Relaxed structures: Nb2IrPdSi2

Films of Nb2IrPdSi2 with (010) faces were cut to different thicknesses. Each has the bulk's composition, and bare surfaces. Indices refer to the conventional cell of the ordered crystal (Pmc21). The in-plane lattice was held at the bulk's, and all atoms relaxed.

Nb2IrPdSi2 (Pmc21), relaxed in r2SCAN+D3(BJ)-ATM:
{"group": "Pmc2_1", "cell": {"a": 3.769, "b": 7.338, "c": 6.414}, "sites": [["Ir", "2a", 0, 0.1905, 0.6447], ["Nb", "2a", 0, 0.4198, 0.0282], ["Nb", "2b", 0.5, 0.0808, 0.9731], ["Pd", "2b", 0.5, 0.3135, 0.3511], ["Si", "2a", 0, 0.1193, 0.2685], ["Si", "2b", 0.5, 0.3736, 0.7343]]}

The (010) surface of Nb2IrPdSi2 (Pmc21), 7.3 Å film, relaxed in r2SCAN:
12
Lattice="6.4298 0 0 0 3.7806 0 0 0 19.1547" pbc="T T F"
Si 1.825 0 6.659
Nb 6.209 1.89 6.685
Ir 4.205 0 7.302
Pd 2.239 1.89 8.201
Si 4.623 1.89 8.692
Nb 0.189 0 8.928
Nb 3.404 0 10.227
Si 1.408 1.89 10.463
Pd 5.454 1.89 10.954
Ir 0.99 0 11.853
Si 5.04 0 12.496
Nb 2.994 1.89 12.47

The (010) surface of Nb2IrPdSi2 (Pmc21), 7.3 Å film, relaxed in PBEsol:
12
Lattice="6.3844 0 0 0 3.7723 0 0 0 19.1547" pbc="T T F"
Si 1.803 0 6.668
Nb 6.151 1.886 6.703
Ir 4.19 0 7.307
Pd 2.224 1.886 8.189
Si 4.597 1.886 8.714
Nb 0.189 0 8.941
Nb 3.381 0 10.213
Si 1.405 1.886 10.44
Pd 5.416 1.886 10.966
Ir 0.998 0 11.847
Si 4.995 0 12.487
Nb 2.959 1.886 12.452

The (010) surface of Nb2IrPdSi2 (Pmc21), 7.3 Å film, relaxed in r2SCAN+D3(BJ)-ATM:
12
Lattice="6.414 0 0 0 3.7697 0 0 0 19.1547" pbc="T T F"
Si 1.817 0 6.661
Nb 6.192 1.885 6.686
Ir 4.195 0 7.302
Pd 2.234 1.885 8.202
Si 4.615 1.885 8.696
Nb 0.189 0 8.933
Nb 3.396 0 10.222
Si 1.408 1.885 10.459
Pd 5.441 1.885 10.952
Ir 0.988 0 11.852
Si 5.025 0 12.494
Nb 2.985 1.885 12.469

The (010) surface of Nb2IrPdSi2 (Pmc21), 14.6 Å film, relaxed in r2SCAN:
24
Lattice="6.4298 0 0 0 3.7806 0 0 0 26.4781" pbc="T T F"
Si 1.821 0 6.642
Nb 6.211 1.89 6.655
Ir 4.207 0 7.286
Pd 2.232 1.89 8.186
Si 4.641 1.89 8.657
Nb 0.219 0 8.936
Nb 3.364 0 10.146
Si 1.503 1.89 10.482
Pd 5.48 1.89 10.923
Ir 0.925 0 11.852
Si 4.939 0 12.347
Nb 3.038 1.89 12.642
Nb 6.252 1.89 13.836
Si 1.724 0 14.131
Ir 4.14 0 14.626
Pd 2.265 1.89 15.555
Si 4.718 1.89 15.996
Nb 0.149 0 16.332
Nb 3.434 0 17.542
Si 1.426 1.89 17.821
Pd 5.447 1.89 18.292
Ir 0.992 0 19.192
Si 5.036 0 19.836
Nb 2.996 1.89 19.823

The (010) surface of Nb2IrPdSi2 (Pmc21), 14.6 Å film, relaxed in PBEsol:
24
Lattice="6.3844 0 0 0 3.7723 0 0 0 26.4781" pbc="T T F"
Si 1.8 0 6.671
Nb 6.156 1.886 6.689
Ir 4.194 0 7.306
Pd 2.214 1.886 8.195
Si 4.612 1.886 8.691
Nb 0.219 0 8.968
Nb 3.342 0 10.149
Si 1.502 1.886 10.487
Pd 5.441 1.886 10.943
Ir 0.921 0 11.853
Si 4.895 0 12.347
Nb 3.011 1.886 12.652
Nb 6.203 1.886 13.827
Si 1.703 0 14.131
Ir 4.113 0 14.625
Pd 2.249 1.886 15.535
Si 4.694 1.886 15.991
Nb 0.15 0 16.329
Nb 3.412 0 17.511
Si 1.419 1.886 17.788
Pd 5.407 1.886 18.283
Ir 1.002 0 19.172
Si 4.992 0 19.807
Nb 2.964 1.886 19.789

The (010) surface of Nb2IrPdSi2 (Pmc21), 14.6 Å film, relaxed in r2SCAN+D3(BJ)-ATM:
24
Lattice="6.414 0 0 0 3.7697 0 0 0 26.4781" pbc="T T F"
Si 1.813 0 6.653
Nb 6.191 1.885 6.664
Ir 4.198 0 7.295
Pd 2.225 1.885 8.197
Si 4.63 1.885 8.67
Nb 0.218 0 8.951
Nb 3.358 0 10.154
Si 1.502 1.885 10.487
Pd 5.468 1.885 10.93
Ir 0.924 0 11.855
Si 4.927 0 12.349
Nb 3.031 1.885 12.643
Nb 6.238 1.885 13.835
Si 1.72 0 14.129
Ir 4.131 0 14.623
Pd 2.261 1.885 15.548
Si 4.709 1.885 15.991
Nb 0.151 0 16.324
Nb 3.425 0 17.527
Si 1.423 1.885 17.808
Pd 5.432 1.885 18.282
Ir 0.991 0 19.183
Si 5.02 0 19.825
Nb 2.984 1.885 19.814

The (010) surface of Nb2IrPdSi2 (Pmc21), 22.0 Å film, relaxed in r2SCAN:
36
Lattice="6.4298 0 0 0 3.7806 0 0 0 33.8014" pbc="T T F"
Si 1.827 0 6.627
Nb 6.214 1.89 6.638
Ir 4.214 0 7.267
Pd 2.237 1.89 8.17
Si 4.645 1.89 8.641
Nb 0.224 0 8.918
Nb 3.369 0 10.131
Si 1.507 1.89 10.465
Pd 5.482 1.89 10.907
Ir 0.932 0 11.833
Si 4.944 0 12.337
Nb 3.042 1.89 12.626
Nb 6.246 1.89 13.816
Si 1.718 0 14.105
Ir 4.132 0 14.622
Pd 2.249 1.89 15.528
Si 4.712 1.89 15.968
Nb 0.173 0 16.315
Nb 3.388 0 17.487
Si 1.498 1.89 17.834
Pd 5.463 1.89 18.274
Ir 0.917 0 19.179
Si 4.932 0 19.696
Nb 3.032 1.89 19.985
Nb 6.257 1.89 21.175
Si 1.73 0 21.464
Ir 4.147 0 21.968
Pd 2.268 1.89 22.895
Si 4.722 1.89 23.336
Nb 0.154 0 23.67
Nb 3.439 0 24.883
Si 1.43 1.89 25.16
Pd 5.452 1.89 25.631
Ir 0.999 0 26.534
Si 5.041 0 27.174
Nb 2.999 1.89 27.163

The (010) surface of Nb2IrPdSi2 (Pmc21), 22.0 Å film, relaxed in PBEsol:
36
Lattice="6.3844 0 0 0 3.7723 0 0 0 33.8014" pbc="T T F"
Si 1.805 0 6.672
Nb 6.158 1.886 6.688
Ir 4.2 0 7.304
Pd 2.219 1.886 8.195
Si 4.615 1.886 8.691
Nb 0.224 0 8.966
Nb 3.347 0 10.151
Si 1.506 1.886 10.486
Pd 5.444 1.886 10.942
Ir 0.927 0 11.852
Si 4.9 0 12.353
Nb 3.016 1.886 12.652
Nb 6.199 1.886 13.823
Si 1.698 0 14.122
Ir 4.107 0 14.637
Pd 2.233 1.886 15.528
Si 4.689 1.886 15.977
Nb 0.175 0 16.328
Nb 3.367 0 17.473
Si 1.497 1.886 17.825
Pd 5.426 1.886 18.274
Ir 0.914 0 19.165
Si 4.89 0 19.68
Nb 3.007 1.886 19.978
Nb 6.208 1.886 21.15
Si 1.708 0 21.448
Ir 4.119 0 21.95
Pd 2.252 1.886 22.859
Si 4.698 1.886 23.315
Nb 0.154 0 23.65
Nb 3.416 0 24.835
Si 1.423 1.886 25.11
Pd 5.411 1.886 25.606
Ir 1.008 0 26.497
Si 4.997 0 27.13
Nb 2.965 1.886 27.113

The (010) surface of Nb2IrPdSi2 (Pmc21), 22.0 Å film, relaxed in r2SCAN+D3(BJ)-ATM:
36
Lattice="6.414 0 0 0 3.7697 0 0 0 33.8014" pbc="T T F"
Si 1.818 0 6.647
Nb 6.193 1.885 6.656
Ir 4.204 0 7.286
Pd 2.23 1.885 8.19
Si 4.634 1.885 8.664
Nb 0.222 0 8.943
Nb 3.362 0 10.149
Si 1.505 1.885 10.48
Pd 5.47 1.885 10.923
Ir 0.93 0 11.846
Si 4.932 0 12.348
Nb 3.035 1.885 12.637
Nb 6.232 1.885 13.824
Si 1.713 0 14.113
Ir 4.124 0 14.628
Pd 2.244 1.885 15.531
Si 4.703 1.885 15.972
Nb 0.174 0 16.317
Nb 3.381 0 17.484
Si 1.496 1.885 17.829
Pd 5.452 1.885 18.271
Ir 0.917 0 19.174
Si 4.92 0 19.688
Nb 3.025 1.885 19.977
Nb 6.242 1.885 21.165
Si 1.725 0 21.453
Ir 4.137 0 21.955
Pd 2.263 1.885 22.878
Si 4.712 1.885 23.322
Nb 0.155 0 23.653
Nb 3.429 0 24.858
Si 1.427 1.885 25.138
Pd 5.437 1.885 25.611
Ir 0.997 0 26.515
Nb 2.986 1.885 27.145
Si 5.025 0 27.154
